Relaxed structures: ScGe2BiTe5

In ScGe2BiTe5, every Te atom was replaced by S or Se. Each began in the structure of ScGe2BiTe5, and the atoms and the lattice relaxed within its symmetry.

ScGe2BiTe5 (R3m), relaxed in optPBE-vdW (VASP) (doubtful: the result may have an error that comes from the set-up or the analysis):
{"group": "R3m", "cell": {"a": 4.242, "c": 55.49}, "sites": [["Bi", "3a", 0, 0, 0.6924], ["Ge", "3a", 0, 0, 0.507], ["Ge", "3a", 0, 0, 0.9095], ["Sc", "3a", 0, 0, 0.0996], ["Te", "3a", 0, 0, 0.2003], ["Te", "3a", 0, 0, 0.401], ["Te", "3a", 0, 0, 0.6023], ["Te", "3a", 0, 0, 0.7947], ["Te", "3a", 0, 0, 0.9932]]}

ScGe2BiTe5 (R3m), relaxed in LDA (SIESTA) (doubtful: the result may have an error that comes from the set-up or the analysis):
{"group": "R3m", "cell": {"a": 4.134, "c": 52.864}, "sites": [["Bi", "3a", 0, 0, 0.3083], ["Ge", "3a", 0, 0, 0.0921], ["Ge", "3a", 0, 0, 0.4936], ["Sc", "3a", 0, 0, 0.8993], ["Te", "3a", 0, 0, 0.0093], ["Te", "3a", 0, 0, 0.2025], ["Te", "3a", 0, 0, 0.3977], ["Te", "3a", 0, 0, 0.5985], ["Te", "3a", 0, 0, 0.7987]]}

ScGe2BiS5 (R3m), relaxed in rev-vdW-DF2 (VASP) (doubtful: the result may have an error that comes from the set-up or the analysis):
{"group": "R3m", "cell": {"a": 3.765, "c": 49.674}, "sites": [["Bi", "3a", 0, 0, 0.6913], ["Ge", "3a", 0, 0, 0.5079], ["Ge", "3a", 0, 0, 0.9121], ["S", "3a", 0, 0, 0.2004], ["S", "3a", 0, 0, 0.4009], ["S", "3a", 0, 0, 0.6037], ["S", "3a", 0, 0, 0.7916], ["S", "3a", 0, 0, 0.9932], ["Sc", "3a", 0, 0, 0.0989]]}

ScGe2BiS5 (R3m), relaxed in optPBE-vdW (VASP) (doubtful: the result may have an error that comes from the set-up or the analysis):
{"group": "R3m", "cell": {"a": 3.809, "c": 51.469}, "sites": [["Bi", "3a", 0, 0, 0.3078], ["Ge", "3a", 0, 0, 0.0859], ["Ge", "3a", 0, 0, 0.4922], ["S", "3a", 0, 0, 0.0047], ["S", "3a", 0, 0, 0.2111], ["S", "3a", 0, 0, 0.3951], ["S", "3a", 0, 0, 0.5999], ["S", "3a", 0, 0, 0.8009], ["Sc", "3a", 0, 0, 0.9024]]}

ScGe2BiS5 (R3m), relaxed in LDA (SIESTA) (doubtful: the result may have an error that comes from the set-up or the analysis):
{"group": "R3m", "cell": {"a": 3.716, "c": 47.867}, "sites": [["Bi", "3a", 0, 0, 0.3092], ["Ge", "3a", 0, 0, 0.0898], ["Ge", "3a", 0, 0, 0.4928], ["S", "3a", 0, 0, 0.0093], ["S", "3a", 0, 0, 0.2057], ["S", "3a", 0, 0, 0.3968], ["S", "3a", 0, 0, 0.598], ["S", "3a", 0, 0, 0.7986], ["Sc", "3a", 0, 0, 0.8999]]}

ScGe2BiSe5 (R3m), relaxed in rev-vdW-DF2 (VASP) (doubtful: the result may have an error that comes from the set-up or the analysis):
{"group": "R3m", "cell": {"a": 3.926, "c": 51.3}, "sites": [["Bi", "3a", 0, 0, 0.6914], ["Ge", "3a", 0, 0, 0.5074], ["Ge", "3a", 0, 0, 0.9109], ["Sc", "3a", 0, 0, 0.0994], ["Se", "3a", 0, 0, 0.2007], ["Se", "3a", 0, 0, 0.4009], ["Se", "3a", 0, 0, 0.6036], ["Se", "3a", 0, 0, 0.7935], ["Se", "3a", 0, 0, 0.9923]]}

ScGe2BiSe5 (R3m), relaxed in optPBE-vdW (VASP) (doubtful: the result may have an error that comes from the set-up or the analysis):
{"group": "R3m", "cell": {"a": 3.974, "c": 52.95}, "sites": [["Bi", "3a", 0, 0, 0.3078], ["Ge", "3a", 0, 0, 0.0878], ["Ge", "3a", 0, 0, 0.4926], ["Sc", "3a", 0, 0, 0.9015], ["Se", "3a", 0, 0, 0.0058], ["Se", "3a", 0, 0, 0.2087], ["Se", "3a", 0, 0, 0.396], ["Se", "3a", 0, 0, 0.5995], ["Se", "3a", 0, 0, 0.8003]]}

ScGe2BiSe5 (R3m), relaxed in LDA (SIESTA) (doubtful: the result may have an error that comes from the set-up or the analysis):
{"group": "R3m", "cell": {"a": 3.889, "c": 50.205}, "sites": [["Bi", "3a", 0, 0, 0.6914], ["Ge", "3a", 0, 0, 0.5067], ["Ge", "3a", 0, 0, 0.91], ["Sc", "3a", 0, 0, 0.1], ["Se", "3a", 0, 0, 0.2009], ["Se", "3a", 0, 0, 0.4016], ["Se", "3a", 0, 0, 0.6035], ["Se", "3a", 0, 0, 0.7946], ["Se", "3a", 0, 0, 0.9913]]}
